Relaxed structures: Cd2SeTe

In Cd2SeTe, every Cd atom was replaced by Mg, Zn, Hg or Pb. Each began in the structure of Cd2SeTe, and the atoms and the lattice relaxed within its symmetry.

Cd2SeTe (R3m), relaxed in LDA (GPAW):
{"group": "R3m", "cell": {"a": 4.38, "c": 21.456}, "sites": [["Cd", "3a", 0, 0, 0.0049], ["Cd", "3a", 0, 0, 0.495], ["Se", "3a", 0, 0, 0.3741], ["Te", "3a", 0, 0, 0.8761]]}

Cd2SeTe (R3m), relaxed in AM05 (SIESTA):
{"group": "R3m", "cell": {"a": 4.475, "c": 21.941}, "sites": [["Cd", "3a", 0, 0, 0.5052], ["Cd", "3a", 0, 0, 0.9949], ["Se", "3a", 0, 0, 0.6259], ["Te", "3a", 0, 0, 0.1239]]}

Mg2SeTe (R3m), relaxed in LDA (GPAW):
{"group": "R3m", "cell": {"a": 4.319, "c": 21.228}, "sites": [["Mg", "3a", 0, 0, 0.0062], ["Mg", "3a", 0, 0, 0.4935], ["Se", "3a", 0, 0, 0.3737], ["Te", "3a", 0, 0, 0.8766]]}

Mg2SeTe (R3m), relaxed in AM05 (SIESTA):
{"group": "R3m", "cell": {"a": 4.418, "c": 21.692}, "sites": [["Mg", "3a", 0, 0, 0.5061], ["Mg", "3a", 0, 0, 0.9941], ["Se", "3a", 0, 0, 0.626], ["Te", "3a", 0, 0, 0.1237]]}

Zn2SeTe (R3m), relaxed in LDA (GPAW):
{"group": "R3m", "cell": {"a": 4.084, "c": 19.992}, "sites": [["Se", "3a", 0, 0, 0.3746], ["Te", "3a", 0, 0, 0.8757], ["Zn", "3a", 0, 0, 0.005], ["Zn", "3a", 0, 0, 0.4948]]}

Zn2SeTe (R3m), relaxed in AM05 (SIESTA):
{"group": "R3m", "cell": {"a": 4.195, "c": 20.512}, "sites": [["Se", "3a", 0, 0, 0.3742], ["Te", "3a", 0, 0, 0.8758], ["Zn", "3a", 0, 0, 0.0057], ["Zn", "3a", 0, 0, 0.4943]]}

Hg2SeTe (R3m), relaxed in LDA (GPAW):
{"group": "R3m", "cell": {"a": 4.424, "c": 21.657}, "sites": [["Hg", "3a", 0, 0, 0.0042], ["Hg", "3a", 0, 0, 0.4955], ["Se", "3a", 0, 0, 0.3744], ["Te", "3a", 0, 0, 0.8759]]}

Hg2SeTe (R3m), relaxed in AM05 (SIESTA):
{"group": "R3m", "cell": {"a": 4.517, "c": 22.025}, "sites": [["Hg", "3a", 0, 0, 0.5044], ["Hg", "3a", 0, 0, 0.9955], ["Se", "3a", 0, 0, 0.6257], ["Te", "3a", 0, 0, 0.1243]]}

Pb2SeTe (R3m), unstable to distortion according to a learned potential, relaxed in PBEsol (VASP):
{"group": "R3m", "cell": {"a": 4.306, "c": 29.744}, "sites": [["Pb", "3a", 0, 0, 0.4909], ["Pb", "3a", 0, 0, 0.9985], ["Se", "3a", 0, 0, 0.3792], ["Te", "3a", 0, 0, 0.8814]]}

Pb2SeTe (R3m), unstable to distortion according to a learned potential, relaxed in LDA (GPAW):
{"group": "R3m", "cell": {"a": 4.215, "c": 29.511}, "sites": [["Pb", "3a", 0, 0, 0.4905], ["Pb", "3a", 0, 0, 0.9981], ["Se", "3a", 0, 0, 0.3797], ["Te", "3a", 0, 0, 0.8816]]}

Pb2SeTe (R3m), unstable to distortion according to a learned potential, relaxed in r2SCAN (VASP):
{"group": "R3m", "cell": {"a": 4.31, "c": 31.178}, "sites": [["Pb", "3a", 0, 0, 0.0007], ["Pb", "3a", 0, 0, 0.5078], ["Se", "3a", 0, 0, 0.6218], ["Te", "3a", 0, 0, 0.1197]]}

Pb2SeTe (R3m), unstable to distortion according to a learned potential, relaxed in AM05 (SIESTA):
{"group": "R3m", "cell": {"a": 4.412, "c": 29.776}, "sites": [["Pb", "3a", 0, 0, 0.4915], ["Pb", "3a", 0, 0, 0.9989], ["Se", "3a", 0, 0, 0.3786], ["Te", "3a", 0, 0, 0.881]]}

Hg2SeTe (R3m), held on the lattice of Cd2SeTe, relaxed in LDA (GPAW):
{"group": "R3m", "cell": {"a": 4.38, "c": 21.456}, "sites": [["Hg", "3a", 0, 0, 0.0044], ["Hg", "3a", 0, 0, 0.4953], ["Se", "3a", 0, 0, 0.3742], ["Te", "3a", 0, 0, 0.8761]]}

Hg2SeTe (R3m), held on the lattice of Cd2SeTe, relaxed in AM05 (SIESTA):
{"group": "R3m", "cell": {"a": 4.475, "c": 21.94}, "sites": [["Hg", "3a", 0, 0, 0.0044], ["Hg", "3a", 0, 0, 0.4953], ["Se", "3a", 0, 0, 0.3743], ["Te", "3a", 0, 0, 0.876]]}
